Relaxed structures: CsAgBr2

In CsAgBr2, every Br atom was replaced by Cl or I. Each began in the structure of CsAgBr2, and the atoms and the lattice relaxed within its symmetry.

CsAgBr2 (P4/nmm), relaxed in r2SCAN+D3(BJ)+SOC:
{"group": "P4/nmm", "origin": 2, "cell": {"a": 5.25, "c": 10.159}, "sites": [["Ag", "2c", 0.25, 0.25, 0.1014], ["Br", "2a", 0.25, 0.75, 0], ["Br", "2c", 0.25, 0.25, 0.3593], ["Cs", "2c", 0.25, 0.25, 0.7106]]}

CsAgCl2 (P4/nmm), relaxed in r2SCAN+D3(BJ)+SOC:
{"group": "P4/nmm", "origin": 2, "cell": {"a": 5.018, "c": 9.785}, "sites": [["Ag", "2c", 0.25, 0.25, 0.1013], ["Cl", "2a", 0.25, 0.75, 0], ["Cl", "2c", 0.25, 0.25, 0.3577], ["Cs", "2c", 0.25, 0.25, 0.7064]]}

CsAgI2 (P4/nmm), unstable to distortion according to a learned potential, relaxed in r2SCAN:
{"group": "P4/nmm", "origin": 2, "cell": {"a": 5.664, "c": 10.8}, "sites": [["Ag", "2c", 0.25, 0.25, 0.0973], ["Cs", "2c", 0.25, 0.25, 0.7147], ["I", "2a", 0.25, 0.75, 0], ["I", "2c", 0.25, 0.25, 0.3551]]}

CsAgI2 (P4/nmm), unstable to distortion according to a learned potential, relaxed in r2SCAN+D3(BJ)+SOC:
{"group": "P4/nmm", "origin": 2, "cell": {"a": 5.604, "c": 10.69}, "sites": [["Ag", "2c", 0.25, 0.25, 0.0999], ["Cs", "2c", 0.25, 0.25, 0.7162], ["I", "2a", 0.25, 0.75, 0], ["I", "2c", 0.25, 0.25, 0.3591]]}

CsAgI2 (P4/nmm), held on the lattice of CsAgBr2, relaxed in r2SCAN:
{"group": "P4/nmm", "origin": 2, "cell": {"a": 5.305, "c": 10.249}, "sites": [["Ag", "2c", 0.25, 0.25, 0.1156], ["Cs", "2c", 0.25, 0.25, 0.7238], ["I", "2a", 0.25, 0.75, 0], ["I", "2c", 0.25, 0.25, 0.378]]}

CsAgI2 (P4/nmm), held on the lattice of CsAgBr2, relaxed in PBEsol:
{"group": "P4/nmm", "origin": 2, "cell": {"a": 5.193, "c": 10.11}, "sites": [["Ag", "2c", 0.25, 0.25, 0.1185], ["Cs", "2c", 0.25, 0.25, 0.7252], ["I", "2a", 0.25, 0.75, 0], ["I", "2c", 0.25, 0.25, 0.3809]]}

CsAgI2 (P4/nmm), held on the lattice of CsAgBr2, relaxed in r2SCAN+D3(BJ)+SOC:
{"group": "P4/nmm", "origin": 2, "cell": {"a": 5.25, "c": 10.159}, "sites": [["Ag", "2c", 0.25, 0.25, 0.1181], ["Cs", "2c", 0.25, 0.25, 0.7254], ["I", "2a", 0.25, 0.75, 0], ["I", "2c", 0.25, 0.25, 0.3811]]}
